Relaxed structures: NbWMo6

In NbWMo6, one W atom in 4 was replaced by Mn or Bi. All runs used one cell of 32 atoms, in which the atoms and the lattice relaxed.

NbWMo6 (P4/mmm), relaxed in PBEsol:
{"group": "P4/mmm", "cell": {"a": 4.451, "c": 6.298}, "sites": [["Mo", "1b", 0, 0, 0.5], ["Mo", "1c", 0.5, 0.5, 0], ["Mo", "4i", 0, 0.5, 0.2517], ["Nb", "1a", 0, 0, 0], ["W", "1d", 0.5, 0.5, 0.5]]}

Mn substituting for W in NbWMo6 (P4/mmm), 1 in 4, spin-polarized, relaxed in PBEsol:
{"group": "I4/mmm", "cell": {"a": 8.878, "c": 12.564}, "sites": [["Mn", "2b", 0, 0, 0.5], ["Mo", "4d", 0, 0.5, 0.25], ["Mo", "4e", 0, 0, 0.2522], ["Mo", "8h", 0.248, 0.248, 0.5], ["Mo", "16n", 0, 0.2486, 0.3766], ["Mo", "16n", 0, 0.2505, 0.1244], ["Nb", "8f", 0.25, 0.25, 0.25], ["W", "2a", 0, 0, 0], ["W", "4c", 0, 0.5, 0]]}

Bi substituting for W in NbWMo6 (P4/mmm), 1 in 4, relaxed in PBEsol:
{"group": "I4/mmm", "cell": {"a": 8.948, "c": 12.64}, "sites": [["Bi", "2a", 0, 0, 0], ["Mo", "4d", 0, 0.5, 0.25], ["Mo", "4e", 0, 0, 0.2519], ["Mo", "8h", 0.2478, 0.2478, 0.5], ["Mo", "16n", 0, 0.2487, 0.3765], ["Mo", "16n", 0, 0.2585, 0.1279], ["Nb", "8f", 0.25, 0.25, 0.25], ["W", "2b", 0, 0, 0.5], ["W", "4c", 0, 0.5, 0]]}
